Relaxed structures: SnGe2

One point defect at a time was put into SnGe2: Sn vacancy (site 1 of 2); Sn vacancy (site 2 of 2); Ge-on-Sn antisite (site 2 of 2). The perfect cell has 24 atoms. Its lattice was held, and the atoms relaxed.

A neutral Sn vacancy (site 1 of 2) in SnGe2 (P3m1), 24-atom cell, relaxed in r2SCAN:
{"group": "P3m1", "cell": {"a": 8.468, "c": 10.375}, "sites": [["Ge", "1a", 0, 0, 0.2693], ["Ge", "1b", "1/3", "2/3", 0.9157], ["Ge", "1c", "2/3", "1/3", 0.3379], ["Ge", "1c", "2/3", "1/3", 0.5778], ["Ge", "3d", 0.1641, 0.3282, 0.5687], ["Ge", "3d", 0.1688, 0.3376, 0.3287], ["Ge", "3d", 0.2891, 0.1446, 0.9269], ["Ge", "3d", 0.5013, 0.0026, 0.2551], ["Sn", "1b", "1/3", "2/3", 0.6567], ["Sn", "3d", 0.3306, 0.1653, 0.67], ["Sn", "3d", 0.5037, 0.0073, 0.9962]]}

A neutral Sn vacancy (site 1 of 2) in SnGe2 (P3m1), 24-atom cell, relaxed in PBEsol:
{"group": "P3m1", "cell": {"a": 8.45, "c": 10.367}, "sites": [["Ge", "1a", 0, 0, 0.3395], ["Ge", "1a", 0, 0, 0.5811], ["Ge", "1b", "1/3", "2/3", 0.2684], ["Ge", "1c", "2/3", "1/3", 0.9171], ["Ge", "3d", 0.0073, 0.5036, 0.5668], ["Ge", "3d", 0.2026, 0.4051, 0.9331], ["Ge", "3d", 0.3289, 0.1645, 0.2513], ["Ge", "3d", 0.5028, 0.0055, 0.326], ["Sn", "1c", "2/3", "1/3", 0.6576], ["Sn", "3d", 0.1687, 0.3374, 0.6758], ["Sn", "3d", 0.3171, 0.1585, 0.9903]]}

A neutral Sn vacancy (site 2 of 2) in SnGe2 (P3m1), 24-atom cell, relaxed in r2SCAN:
{"group": "P3m1", "cell": {"a": 8.468, "c": 10.375}, "sites": [["Ge", "1a", 0, 0, 0.6799], ["Ge", "1b", "1/3", "2/3", 0.3415], ["Ge", "1b", "1/3", "2/3", 0.5807], ["Ge", "1c", "2/3", "1/3", 0.2785], ["Ge", "3d", 0.0015, 0.5007, 0.9271], ["Ge", "3d", 0.1651, 0.3301, 0.2691], ["Ge", "3d", 0.3152, 0.1576, 0.589], ["Ge", "3d", 0.3291, 0.1646, 0.3484], ["Sn", "1c", "2/3", "1/3", 0.0175], ["Sn", "3d", 0.1548, 0.3096, 0.0091], ["Sn", "3d", 0.5007, 0.0014, 0.6708]]}

A neutral Sn vacancy (site 2 of 2) in SnGe2 (P3m1), 24-atom cell, relaxed in PBEsol:
{"group": "P3m1", "cell": {"a": 8.45, "c": 10.367}, "sites": [["Ge", "1a", 0, 0, 0.6982], ["Ge", "1b", "1/3", "2/3", 0.3385], ["Ge", "1b", "1/3", "2/3", 0.5786], ["Ge", "1c", "2/3", "1/3", 0.2781], ["Ge", "3d", 0.0049, 0.5025, 0.9281], ["Ge", "3d", 0.1645, 0.3291, 0.267], ["Ge", "3d", 0.308, 0.154, 0.589], ["Ge", "3d", 0.329, 0.1645, 0.3483], ["Sn", "1c", "2/3", "1/3", 0.016], ["Sn", "3d", 0.1478, 0.2956, 0.0061], ["Sn", "3d", 0.5024, 0.0047, 0.6713]]}

A neutral Ge-on-Sn antisite (site 2 of 2) in SnGe2 (P3m1), 24-atom cell, relaxed in r2SCAN:
{"group": "P3m1", "cell": {"a": 8.468, "c": 10.375}, "sites": [["Ge", "1a", 0, 0, 0.6592], ["Ge", "1a", 0, 0, 0.9009], ["Ge", "1b", "1/3", "2/3", 0.3312], ["Ge", "1b", "1/3", "2/3", 0.57], ["Ge", "1c", "2/3", "1/3", 0.2678], ["Ge", "3d", 0.1655, 0.331, 0.2599], ["Ge", "3d", 0.3201, 0.16, 0.5763], ["Ge", "3d", 0.3302, 0.1651, 0.3376], ["Ge", "3d", 0.5001, 0.0003, 0.9166], ["Sn", "1c", "2/3", "1/3", 0.009], ["Sn", "3d", 0.0002, 0.5001, 0.6613], ["Sn", "3d", 0.1648, 0.3295, 0.0023]]}

A neutral Ge-on-Sn antisite (site 2 of 2) in SnGe2 (P3m1), 24-atom cell, relaxed in PBEsol:
{"group": "P3m1", "cell": {"a": 8.45, "c": 10.367}, "sites": [["Ge", "1a", 0, 0, 0.6593], ["Ge", "1a", 0, 0, 0.9007], ["Ge", "1b", "1/3", "2/3", 0.3307], ["Ge", "1b", "1/3", "2/3", 0.5696], ["Ge", "1c", "2/3", "1/3", 0.268], ["Ge", "3d", 0.1655, 0.331, 0.26], ["Ge", "3d", 0.3201, 0.16, 0.5762], ["Ge", "3d", 0.3303, 0.1652, 0.3373], ["Ge", "3d", 0.5001, 0.0002, 0.9165], ["Sn", "1c", "2/3", "1/3", 0.0095], ["Sn", "3d", 0, 0.5, 0.6614], ["Sn", "3d", 0.1646, 0.3293, 0.0027]]}
